Rb4PdPtC4 (C2/m)

Rb4PdPtC4 was modelled from Rb2PdC2 (P-3m1) by replacing 50% of the Pd by Pt in an ordered pattern.

How was it computed?
The geometry is from PBE (VASP, 520 eV cutoff) under symmetry constraints. Single-point runs followed with the hybrid HSE06@PBE (GPAW). Values from the machine-learned potential PET-OMat-S+D3(BJ) follow a separate relaxation.

Computing times, on virtual CPUs of a shared server
Method | k-points | One run
PBE (VASP) | 5×5×5 | not given
r2SCAN (GPAW) | 5×5×5 | 5.8 min on 8 CPUs
HSE06@PBE (GPAW) | 3×3×3 | 4.5 min on 4 CPUs
PET-OMat-S+D3(BJ) | n/a | under 1 s on 1 CPU
One run is the wall time to compute the 10-atom cell from scratch, at fixed geometry with those k-points, plus any analysis of its bands, orbitals and charges, which differs between methods.

Spin-orbit coupling is left out of the properties listed below, though the crystal holds Pt. The formation energy's elemental references include diamond-cubic C.

What does the calculation predict?
Property | Method and value
Band gap (eV) | PBE gives 1.31, HSE06@PBE gives 2.21
Formation energy (eV/atom) | PBE gives −0.079, PET-OMat-S+D3(BJ) gives −0.016
Volume per atom (Å³) | PBE gives 27.27, PET-OMat-S+D3(BJ) gives 26.13
Bulk modulus (GPa) | PBE gives 33, PET-OMat-S+D3(BJ) gives 37
Mean electronic permittivity | PBE gives 5.70

In PBE the gap is nearly direct in this ordered cell; the valence edge is mainly Pd d, Pt d and C p; the conduction edge is mainly C p, Pt p and Pd p.

What is known of its stability?
At 0 K, PBE finds no imaginary vibration at the zone centre.

Where are the atoms?
The crystal is monoclinic (C2/m). Its primitive cell in extended XYZ format, in Å:
10
Lattice="5.4704 0 0 -2.7352 4.7373 5.2611 -2.7352 -4.7371 5.261" pbc="T T T"
C 0 0.001 3.257
C 0 0 8.54
C 0 0.001 1.983
C 0 -0.001 7.265
Rb -2.735 -1.584 6.717
Rb 0 3.163 6.717
Rb 2.735 1.584 3.805
Rb 0 -3.163 3.805
Pt 0 0 0
Pd 0 0 5.261